Relaxed structures: RbAuSe

In RbAuSe, every Au atom was replaced by Na, In or Hg. Each began in the structure of RbAuSe, and the atoms and the lattice relaxed within its symmetry.

RbInSe (Cmcm), held on the lattice of RbAuSe, relaxed in PBE (VASP):
{"group": "Cmcm", "cell": {"a": 6.947, "b": 8.418, "c": 7.298}, "sites": [["In", "4a", 0, 0, 0], ["Rb", "4c", 0, 0.348, 0.75], ["Se", "4c", 0, 0.2835, 0.25]]}
